Orthorhombic Ba4ZnCuH12 from first principles

Ba4ZnCuH12 was built from Ba2CuF6 (I4/mmm) by replacing F by H, then replacing 50% of the Cu by Zn in an ordered pattern.

r2SCAN: meta-GGA DFT (VASP), gave the structure
PBEsol: plane-wave DFT (VASP), relaxed for itself
MACE-MPA-0: machine-learned potential, relaxed for itself

Computing times, on virtual CPUs of a shared Intel Xeon server
Method | k-points | One run
r2SCAN (VASP) | 6×6×6 | not given
r2SCAN (GPAW) | 6×6×6 | 5.4 min on 8 CPUs
PBEsol (VASP) | 6×6×6 | not given
OFR2 (VASP) | 6×6×6 | not given
revTPSS (VASP) | 6×6×6 | not given
MACE-MPA-0 | n/a | under 1 s on 1 CPU
One run is the wall time to compute the 18-atom cell from scratch, at fixed geometry with those k-points, plus any analysis of its bands, orbitals and charges, which differs between methods.

A machine-learned potential finds that this structure, once disturbed, distorts and gains at least 21 meV per atom. The density of states is a broadened average over interpolated bands, and can be 20% or more from the value at the Fermi level itself.

The crystal is orthorhombic (Cmmm). Its primitive cell in extended XYZ format, in Å:
18
Lattice="-4.0559 4.0559 0 -4.0563 -4.0563 0 -2.0281 -2.0281 7.4037" pbc="T T T"
H -4.057 1.978 0
H -4.055 -1.978 0
H -2.078 -0.001 0
H -6.034 0.001 0
H -4.053 2.025 3.702
H -4.059 -2.025 3.702
H -6.081 -0.004 3.702
H -2.031 0.003 3.702
H -4.056 -4.056 1.65
H -4.056 0 1.577
H -6.084 -2.028 5.826
H -2.028 -2.028 5.754
Zn 0 0 0
Cu -4.056 0 0
Ba -4.056 -4.056 5.307
Ba -4.056 0 5.312
Ba -6.084 -2.028 2.092
Ba -2.028 -2.028 2.096

Formation energy (eV/atom): r2SCAN gives −0.424, PBEsol gives −0.397, MACE-MPA-0 gives −0.410
Volume per atom (Å³): r2SCAN gives 13.53, PBEsol gives 12.87, MACE-MPA-0 gives 13.94
Bulk modulus (GPa): MACE-MPA-0 gives 40
Density of states within 0.4 eV of E_F (states/eV per atom): r2SCAN gives 0.13, PBEsol gives 0.13

It has no band gap in r2SCAN, and the states at the Fermi level are mainly Cu d and H s. The hybrid HSE06 in the program VASP has no result, as it failed a test of convergence.

At 0 K, MACE-MPA-0 finds it unstable, with imaginary vibration at the zone centre (down to 358i cm⁻¹).